TiCo2ZnGe2 (P-3m1)

TiCo2ZnGe2 was derived from ScCo2ZnGe2 (P-3m1) by replacing Sc by Ti.

r2SCAN: meta-GGA DFT (our DFT code), gave the structure
PBEsol: plane-wave DFT (our DFT code), relaxed for itself

Computing times, on virtual CPUs of a shared AMD EPYC server
Method | k-points | One run
r2SCAN (our DFT code) | 10×10×6 | 34 s on 1 CPU
PBEsol (our DFT code) | 10×10×6 | 30 s on 1 CPU
TPSS (VASP) | 10×10×6 | not given
HSE06 (our DFT code) | 8×8×5 | 38 s on 4 CPUs
One run is the wall time to compute the 6-atom cell from scratch, at fixed geometry with those k-points, plus any analysis of its bands, orbitals and charges, which differs between methods.

The properties listed below are for a state with no moment on Co. The plasma energy is the unscreened one, from the bands' slopes on the Fermi surface, which was sampled on a fine grid of its own, and not on the k-mesh. It is not the plasmon's energy, which is shifted by transitions between bands. Among metals that have been measured, Drude fits to optical data mostly come within 10% of such values for simple and noble metals. They are up to about 40% lower for transition metals and their compounds, and lower still for strongly correlated ones. The mean over directions is a root mean square. The resistivity is only the part that phonons cause in a perfect, ordered crystal, by the Boltzmann equation with harmonic phonons and no thermal expansion. In tests, half of 74 compounds measured 1.1 to 2 times r2SCAN's value, or 1.2 to 2.1 times PBEsol's, in part from their defects. A quarter measured more, carbides often several times as much, and a few about a third less than was computed. The mean over directions is the inverse of the mean conductivity, and is near a polycrystal's value.

Trigonal, P-3m1 (No. 164), with a = 3.940 Å, c = 5.921 Å
Ti 1a (0, 0, 0)
Co 2d (1/3, 2/3, 0.350)
Zn 1b (0, 0, 1/2)
Ge 2d (2/3, 1/3, 0.236)

Formation energy (eV/atom): r2SCAN gives −0.200, PBEsol gives −0.338
Volume per atom (Å³): r2SCAN gives 13.27, PBEsol gives 13.05
Resistivity from phonons at 300 K (mean over directions), in μΩ cm: r2SCAN gives 34.2, PBEsol gives 39.9
Drude plasma energy (mean over directions), in eV: r2SCAN gives 3.45, PBEsol gives 3.38

It has no band gap in r2SCAN, and the states at the Fermi level are mainly Co d and Ti d. It has none in HSE06 either. VdW-DF2 in the program VASP disagrees on the volume per atom, giving 14.76 Å³.

At 0 K, r2SCAN finds no imaginary vibration in a supercell of 192 atoms, though the machine-learned potential MACE-MPA-0 finds it unstable, with imaginary vibration in a supercell of 48 atoms (down to 65i cm⁻¹).